Relaxed structures: La5Ag2Sb

One point defect at a time was put into La5Ag2Sb: Ag vacancy; La vacancy (12-fold site); N interstitial. The perfect cell has 32 atoms. Its lattice was held, and the atoms relaxed.

La5Ag2Sb (I4/mcm), relaxed in r2SCAN:
{"group": "I4/mcm", "cell": {"a": 8.594, "c": 13.5}, "sites": [["Ag", "8h", 0.1317, 0.3683, 0.5], ["La", "4c", 0, 0, 0], ["La", "16l", 0.1566, 0.3434, 0.1482], ["Sb", "4a", 0, 0, 0.25]]}

La5Ag2Sb (I4/mcm), relaxed in PBEsol:
{"group": "I4/mcm", "cell": {"a": 8.422, "c": 13.161}, "sites": [["Ag", "8h", 0.1269, 0.3731, 0.5], ["La", "4c", 0, 0, 0], ["La", "16l", 0.1612, 0.3388, 0.1511], ["Sb", "4a", 0, 0, 0.25]]}

A neutral Ag vacancy in La5Ag2Sb (I4/mcm), 32-atom cell, relaxed in r2SCAN:
{"group": "Amm2", "cell": {"a": 13.5, "b": 12.154, "c": 12.154}, "sites": [["Ag", "2a", 0, 0, 0.373], ["Ag", "2a", 0, 0, 0.6326], ["Ag", "2b", 0.5, 0, 0.1352], ["Ag", "4d", 0, 0.1317, 0.0013], ["Ag", "4e", 0.5, 0.131, 0.5044], ["La", "4c", 0.1466, 0, 0.8381], ["La", "4c", 0.1538, 0, 0.1504], ["La", "4c", 0.3513, 0, 0.3543], ["La", "4c", 0.3543, 0, 0.6717], ["La", "4d", 0, 0.2356, 0.2631], ["La", "4e", 0.5, 0.2314, 0.2289], ["La", "8f", 0.1509, 0.1587, 0.51], ["La", "8f", 0.359, 0.1487, 0.9812], ["Sb", "8f", 0.2507, 0.2455, 0.2493]]}

A neutral Ag vacancy in La5Ag2Sb (I4/mcm), 32-atom cell, relaxed in PBEsol:
{"group": "Amm2", "cell": {"a": 13.161, "b": 11.911, "c": 11.911}, "sites": [["Ag", "2a", 0, 0, 0.3734], ["Ag", "2a", 0, 0, 0.6268], ["Ag", "2b", 0.5, 0, 0.1353], ["Ag", "4d", 0, 0.1274, 0.0024], ["Ag", "4e", 0.5, 0.1264, 0.5048], ["La", "4c", 0.1486, 0, 0.8371], ["La", "4c", 0.1561, 0, 0.157], ["La", "4c", 0.3485, 0, 0.3484], ["La", "4c", 0.3503, 0, 0.6738], ["La", "4d", 0, 0.2431, 0.2588], ["La", "4e", 0.5, 0.237, 0.2341], ["La", "8f", 0.1534, 0.1619, 0.5059], ["La", "8f", 0.3584, 0.1516, 0.9851], ["Sb", "8f", 0.2507, 0.2471, 0.2488]]}

A neutral La vacancy (12-fold site) in La5Ag2Sb (I4/mcm), 32-atom cell, relaxed in r2SCAN:
31
Lattice="0 8.5944 0 8.5944 0 0 0 0 -13.5001" pbc="T T T"
Ag 5.452 1.155 -13.393
Ag 3.267 7.565 -13.423
La 3.851 4.565 -13.235
La 0.268 8.149 -13.235
La 7.26 2.963 -11.623
La 2.935 1.468 -11.505
La 5.766 7.232 -11.505
Sb 8.537 0.119 -10.028
Sb 4.416 4.24 -10.028
La 2.736 7.033 -9.256
La 5.73 1.433 -8.725
La 1.35 2.959 -8.74
La 7.256 5.647 -8.74
Ag 3.151 1.012 -7.036
Ag 5.309 7.448 -7.036
La 4.168 4.426 -6.673
La 0.129 8.465 -6.673
Ag 7.465 3.168 -6.645
Ag 1.122 5.419 -6.639
La 5.612 1.315 -4.793
La 1.401 2.837 -4.759
La 7.134 5.698 -4.759
La 3.062 7.36 -4.785
Sb 0.008 0.032 -3.282
Sb 4.329 4.305 -3.282
La 1.399 5.696 -2.316
La 7.149 2.852 -1.955
La 2.951 1.444 -1.886
La 5.741 7.248 -1.886
Ag 1.061 3.225 -0.101
Ag 7.522 5.358 -0.101

A neutral La vacancy (12-fold site) in La5Ag2Sb (I4/mcm), 32-atom cell, relaxed in PBEsol:
31
Lattice="0 8.4224 0 8.4224 0 0 0 0 -13.1608" pbc="T T T"
Ag 5.329 1.117 -12.955
La 3.777 4.434 -12.96
Ag 3.198 7.409 -12.956
La 0.222 7.989 -12.96
La 7.15 2.939 -11.303
La 2.807 1.466 -11.114
La 5.677 7.018 -11.114
Sb 8.375 0.149 -9.792
Sb 4.36 4.164 -9.792
La 2.653 6.864 -9.086
La 5.644 1.433 -8.541
La 1.349 2.963 -8.543
La 7.174 5.56 -8.543
Ag 3.079 0.971 -6.949
Ag 5.182 7.29 -6.949
La 4.144 4.321 -6.511
La 0.11 8.355 -6.511
Ag 7.351 3.139 -6.406
Ag 1.086 5.298 -6.381
La 5.458 1.247 -4.715
La 2.98 7.191 -4.667
La 1.448 2.76 -4.565
La 6.971 5.659 -4.565
Sb 8.412 0.043 -3.189
Sb 4.255 4.2 -3.189
La 1.391 5.602 -2.361
La 6.962 2.751 -1.951
La 2.896 1.363 -1.828
La 5.574 7.107 -1.828
Ag 1.023 3.161 -0.173
Ag 7.372 5.234 -0.173

A neutral N interstitial in La5Ag2Sb (I4/mcm), 32-atom cell, relaxed in r2SCAN:
33
Lattice="0 8.5944 0 8.5944 0 0 0 0 -13.5001" pbc="T T T"
La 4.332 4.272 -13.495
La 0.025 8.56 -13.495
Ag 1.168 3.13 -13.353
Ag 7.486 5.406 -13.351
Ag 5.459 1.111 -13.306
Ag 3.186 7.433 -13.306
La 2.951 1.346 -11.407
La 7.266 2.908 -11.379
La 1.389 5.625 -11.379
La 5.694 7.197 -11.412
Sb 4.326 4.267 -10.095
Sb 0.03 8.565 -10.095
La 5.701 1.34 -8.781
La 1.384 2.913 -8.809
La 7.262 5.63 -8.813
La 2.957 7.191 -8.781
Ag 3.191 1.106 -6.886
Ag 5.464 7.428 -6.883
Ag 7.483 3.132 -6.838
Ag 1.165 5.409 -6.838
La 4.325 4.261 -6.696
La 0.036 8.566 -6.696
La 5.608 1.25 -4.817
La 3.047 7.283 -4.817
La 1.351 2.946 -4.721
La 7.297 5.595 -4.718
N 0.028 4.269 -3.345
Sb 4.326 4.269 -3.345
Sb 0.029 8.566 -3.345
La 7.3 2.944 -1.971
La 1.354 5.592 -1.971
La 3.041 1.256 -1.874
La 5.603 7.289 -1.871

A neutral N interstitial in La5Ag2Sb (I4/mcm), 32-atom cell, relaxed in PBEsol:
33
Lattice="0 8.4224 0 8.4224 0 0 0 0 -13.1608" pbc="T T T"
Ag 1.116 3.095 -12.952
Ag 7.363 5.271 -12.952
Ag 5.322 1.056 -12.921
Ag 3.156 7.312 -12.921
La 2.867 1.344 -11.044
La 7.092 2.825 -11.007
La 1.386 5.541 -11.007
La 5.611 7.023 -11.044
Sb 4.239 4.183 -9.841
Sb 0.028 8.394 -9.841
La 1.386 2.826 -8.676
La 7.092 5.542 -8.676
La 5.612 1.344 -8.639
La 2.868 7.022 -8.639
Ag 3.156 1.055 -6.762
Ag 5.322 7.311 -6.762
Ag 7.362 3.096 -6.731
Ag 1.115 5.271 -6.731
La 4.239 4.182 -6.523
La 0.029 8.395 -6.523
La 5.526 1.258 -4.693
La 2.953 7.108 -4.693
La 1.345 2.867 -4.621
La 7.133 5.501 -4.62
N 0.028 4.183 -3.261
Sb 4.239 4.183 -3.261
Sb 0.028 8.394 -3.261
La 7.134 2.866 -1.902
La 1.345 5.5 -1.902
La 2.952 1.26 -1.829
La 5.525 7.109 -1.829
La 4.24 4.184 0.001
La 0.027 8.394 0.001
